Relaxed structures: GeP

Superlattices of GeP and GeAs were built with (110) interfaces. Each has n planes of P and then n of As, and n was varied. Each stands free: its atoms and lattice relaxed, so the two kinds of layer share one in-plane lattice. The two pure crystals are given unstrained, in the same structure.

GeP (I4mm), relaxed in r2SCAN (VASP):
{"group": "I4mm", "cell": {"a": 3.532, "c": 5.718}, "sites": [["Ge", "2a", 0, 0, 0], ["P", "2a", 0, 0, 0.4165]]}

GeP (I4mm), relaxed in PBEsol (GPAW):
{"group": "I4mm", "cell": {"a": 3.526, "c": 5.648}, "sites": [["Ge", "2a", 0, 0, 0.9965], ["P", "2a", 0, 0, 0.42]]}

GeP (I4mm), relaxed in WC (Quantum ESPRESSO):
{"group": "I4mm", "cell": {"a": 3.531, "c": 5.654}, "sites": [["Ge", "2a", 0, 0, 0.997], ["P", "2a", 0, 0, 0.4195]]}

GeP (I4mm), relaxed in SOGGA (VASP):
{"group": "I4mm", "cell": {"a": 3.504, "c": 5.581}, "sites": [["Ge", "2a", 0, 0, 0.9954], ["P", "2a", 0, 0, 0.4211]]}

GeP (I4mm), relaxed in r2SCAN+rVV10 (VASP):
{"group": "I4mm", "cell": {"a": 3.531, "c": 5.701}, "sites": [["Ge", "2a", 0, 0, 0.9993], ["P", "2a", 0, 0, 0.4172]]}

GeP (I4mm), relaxed in LDA (SIESTA):
{"group": "I4mm", "cell": {"a": 3.523, "c": 5.627}, "sites": [["Ge", "2a", 0, 0, 0.9964], ["P", "2a", 0, 0, 0.4201]]}

Ge2AsP (Amm2), 1 + 1 superlattice, relaxed in r2SCAN (VASP):
{"group": "Amm2", "cell": {"a": 5.087, "b": 5.149, "c": 5.843}, "sites": [["As", "2a", 0, 0, 0.5855], ["Ge", "2a", 0, 0, 0.0104], ["Ge", "2b", 0.5, 0, 0.4901], ["P", "2b", 0.5, 0, 0.081]]}

Ge2AsP (Amm2), 1 + 1 superlattice, relaxed in PBEsol (GPAW):
{"group": "Amm2", "cell": {"a": 5.097, "b": 5.122, "c": 5.744}, "sites": [["As", "2a", 0, 0, 0.5827], ["Ge", "2a", 0, 0, 0.0163], ["Ge", "2b", 0.5, 0, 0.4928], ["P", "2b", 0.5, 0, 0.0752]]}

Ge2AsP (Amm2), 1 + 1 superlattice, relaxed in WC (Quantum ESPRESSO):
{"group": "Amm2", "cell": {"a": 5.102, "b": 5.132, "c": 5.768}, "sites": [["As", "2a", 0, 0, 0.5835], ["Ge", "2a", 0, 0, 0.0155], ["Ge", "2b", 0.5, 0, 0.4918], ["P", "2b", 0.5, 0, 0.0763]]}

Ge2AsP (Amm2), 1 + 1 superlattice, relaxed in SOGGA (VASP):
{"group": "Amm2", "cell": {"a": 5.073, "b": 5.088, "c": 5.677}, "sites": [["As", "2a", 0, 0, 0.5821], ["Ge", "2a", 0, 0, 0.0186], ["Ge", "2b", 0.5, 0, 0.493], ["P", "2b", 0.5, 0, 0.0733]]}

Ge2AsP (Amm2), 1 + 1 superlattice, relaxed in r2SCAN+rVV10 (VASP):
{"group": "Amm2", "cell": {"a": 5.091, "b": 5.138, "c": 5.811}, "sites": [["As", "2a", 0, 0, 0.5847], ["Ge", "2a", 0, 0, 0.0114], ["Ge", "2b", 0.5, 0, 0.4911], ["P", "2b", 0.5, 0, 0.0798]]}

Ge2AsP (Amm2), 1 + 1 superlattice, relaxed in LDA (SIESTA):
{"group": "Amm2", "cell": {"a": 5.094, "b": 5.122, "c": 5.757}, "sites": [["As", "2a", 0, 0, 0.5838], ["Ge", "2a", 0, 0, 0.0163], ["Ge", "2b", 0.5, 0, 0.4915], ["P", "2b", 0.5, 0, 0.0754]]}

Ge2AsP (Aem2), 2 + 2 superlattice, relaxed in PBEsol (GPAW):
{"group": "Aem2", "cell": {"a": 10.191, "b": 5.123, "c": 5.746}, "sites": [["As", "4c", 0.3734, 0.25, 0.3293], ["Ge", "4c", 0.1191, 0.25, 0.2477], ["Ge", "4c", 0.3668, 0.25, 0.7613], ["P", "4c", 0.1219, 0.25, 0.8286]]}

Ge2AsP (Aem2), 2 + 2 superlattice, relaxed in SOGGA (VASP):
{"group": "Aem2", "cell": {"a": 10.136, "b": 5.091, "c": 5.677}, "sites": [["As", "4c", 0.1264, 0.25, 0.3279], ["Ge", "4c", 0.1332, 0.25, 0.763], ["Ge", "4c", 0.381, 0.25, 0.2488], ["P", "4c", 0.3781, 0.25, 0.8274]]}

Ge2AsP (Aem2), 2 + 2 superlattice, relaxed in LDA (SIESTA):
{"group": "Aem2", "cell": {"a": 10.187, "b": 5.123, "c": 5.757}, "sites": [["As", "4c", 0.127, 0.25, 0.3305], ["Ge", "4c", 0.1334, 0.25, 0.7617], ["Ge", "4c", 0.3812, 0.25, 0.2461], ["P", "4c", 0.378, 0.25, 0.8287]]}

Ge2AsP (Amm2), 3 + 3 superlattice, relaxed in r2SCAN (VASP):
{"group": "Amm2", "cell": {"a": 15.276, "b": 5.126, "c": 5.868}, "sites": [["As", "2b", 0.5, 0, 0.0876], ["As", "4c", 0.3296, 0, 0.587], ["Ge", "2a", 0, 0, 0.9916], ["Ge", "2b", 0.5, 0, 0.5081], ["Ge", "4c", 0.1603, 0, 0.4904], ["Ge", "4c", 0.3264, 0, 0.0087], ["P", "2a", 0, 0, 0.58], ["P", "4c", 0.1627, 0, 0.0808]]}

Ge2AsP (Amm2), 3 + 3 superlattice, relaxed in PBEsol (GPAW):
{"group": "Amm2", "cell": {"a": 15.266, "b": 5.11, "c": 5.781}, "sites": [["As", "2b", 0.5, 0, 0.0822], ["As", "4c", 0.3299, 0, 0.5832], ["Ge", "2a", 0, 0, 0.9957], ["Ge", "2b", 0.5, 0, 0.5108], ["Ge", "4c", 0.1606, 0, 0.494], ["Ge", "4c", 0.3266, 0, 0.0128], ["P", "2a", 0, 0, 0.5776], ["P", "4c", 0.1627, 0, 0.0772]]}

Ge2AsP (Amm2), 3 + 3 superlattice, relaxed in SOGGA (VASP):
{"group": "Amm2", "cell": {"a": 15.217, "b": 5.074, "c": 5.697}, "sites": [["As", "2b", 0.5, 0, 0.0795], ["As", "4c", 0.3298, 0, 0.5812], ["Ge", "2a", 0, 0, 0.9975], ["Ge", "2b", 0.5, 0, 0.5125], ["Ge", "4c", 0.1605, 0, 0.4956], ["Ge", "4c", 0.3264, 0, 0.0151], ["P", "2a", 0, 0, 0.5764], ["P", "4c", 0.1626, 0, 0.0757]]}

Ge2AsP (Amm2), 3 + 3 superlattice, relaxed in LDA (SIESTA):
{"group": "Amm2", "cell": {"a": 15.268, "b": 5.111, "c": 5.786}, "sites": [["As", "2b", 0.5, 0, 0.0836], ["As", "4c", 0.3295, 0, 0.5841], ["Ge", "2a", 0, 0, 0.9944], ["Ge", "2b", 0.5, 0, 0.5119], ["Ge", "4c", 0.1603, 0, 0.4926], ["Ge", "4c", 0.3262, 0, 0.0133], ["P", "2a", 0, 0, 0.5773], ["P", "4c", 0.1625, 0, 0.0769]]}

Ge2AsP (Aem2), 4 + 4 superlattice, relaxed in r2SCAN (VASP):
{"group": "Aem2", "cell": {"a": 20.435, "b": 5.124, "c": 5.842}, "sites": [["As", "4c", 0.0644, 0.25, 0.8398], ["As", "4c", 0.1917, 0.25, 0.3364], ["Ge", "4c", 0.0636, 0.25, 0.2618], ["Ge", "4c", 0.1949, 0.25, 0.7593], ["Ge", "4c", 0.3191, 0.25, 0.2414], ["Ge", "4c", 0.4391, 0.25, 0.739], ["P", "4c", 0.3171, 0.25, 0.83], ["P", "4c", 0.4393, 0.25, 0.3263]]}

Ge2AsP (Aem2), 4 + 4 superlattice, relaxed in PBEsol (GPAW):
{"group": "Aem2", "cell": {"a": 20.393, "b": 5.109, "c": 5.759}, "sites": [["As", "4c", 0.0647, 0.25, 0.8344], ["As", "4c", 0.1914, 0.25, 0.3322], ["Ge", "4c", 0.0634, 0.25, 0.2644], ["Ge", "4c", 0.1947, 0.25, 0.7628], ["Ge", "4c", 0.3188, 0.25, 0.2452], ["Ge", "4c", 0.4389, 0.25, 0.7437], ["P", "4c", 0.3169, 0.25, 0.8269], ["P", "4c", 0.4393, 0.25, 0.3244]]}

Ge2AsP (Aem2), 4 + 4 superlattice, relaxed in SOGGA (VASP):
{"group": "Aem2", "cell": {"a": 20.295, "b": 5.078, "c": 5.692}, "sites": [["As", "4c", 0.0647, 0.25, 0.8325], ["As", "4c", 0.1914, 0.25, 0.331], ["Ge", "4c", 0.0633, 0.25, 0.2657], ["Ge", "4c", 0.1949, 0.25, 0.7647], ["Ge", "4c", 0.3189, 0.25, 0.2461], ["Ge", "4c", 0.439, 0.25, 0.7449], ["P", "4c", 0.317, 0.25, 0.8257], ["P", "4c", 0.4394, 0.25, 0.3235]]}

Ge2AsP (Aem2), 4 + 4 superlattice, relaxed in LDA (SIESTA):
{"group": "Aem2", "cell": {"a": 20.41, "b": 5.109, "c": 5.765}, "sites": [["As", "4c", 0.0647, 0.25, 0.8359], ["As", "4c", 0.1917, 0.25, 0.3332], ["Ge", "4c", 0.0634, 0.25, 0.2655], ["Ge", "4c", 0.1951, 0.25, 0.7635], ["Ge", "4c", 0.3191, 0.25, 0.2437], ["Ge", "4c", 0.4389, 0.25, 0.7421], ["P", "4c", 0.3171, 0.25, 0.8264], ["P", "4c", 0.4394, 0.25, 0.3237]]}

GeAs (I4mm), relaxed in r2SCAN (VASP):
{"group": "I4mm", "cell": {"a": 3.692, "c": 5.979}, "sites": [["As", "2a", 0, 0, 0.4167], ["Ge", "2a", 0, 0, 0.9998]]}

GeAs (I4mm), relaxed in PBEsol (GPAW):
{"group": "I4mm", "cell": {"a": 3.682, "c": 5.892}, "sites": [["As", "2a", 0, 0, 0.4204], ["Ge", "2a", 0, 0, 0.9961]]}

GeAs (I4mm), relaxed in WC (Quantum ESPRESSO):
{"group": "I4mm", "cell": {"a": 3.692, "c": 5.91}, "sites": [["As", "2a", 0, 0, 0.42], ["Ge", "2a", 0, 0, 0.9965]]}

GeAs (I4mm), relaxed in SOGGA (VASP):
{"group": "I4mm", "cell": {"a": 3.665, "c": 5.828}, "sites": [["As", "2a", 0, 0, 0.4217], ["Ge", "2a", 0, 0, 0.9948]]}

GeAs (I4mm), relaxed in r2SCAN+rVV10 (VASP):
{"group": "I4mm", "cell": {"a": 3.687, "c": 5.947}, "sites": [["As", "2a", 0, 0, 0.4175], ["Ge", "2a", 0, 0, 0.999]]}

GeAs (I4mm), relaxed in LDA (SIESTA):
{"group": "I4mm", "cell": {"a": 3.687, "c": 5.913}, "sites": [["As", "2a", 0, 0, 0.4199], ["Ge", "2a", 0, 0, 0.9966]]}
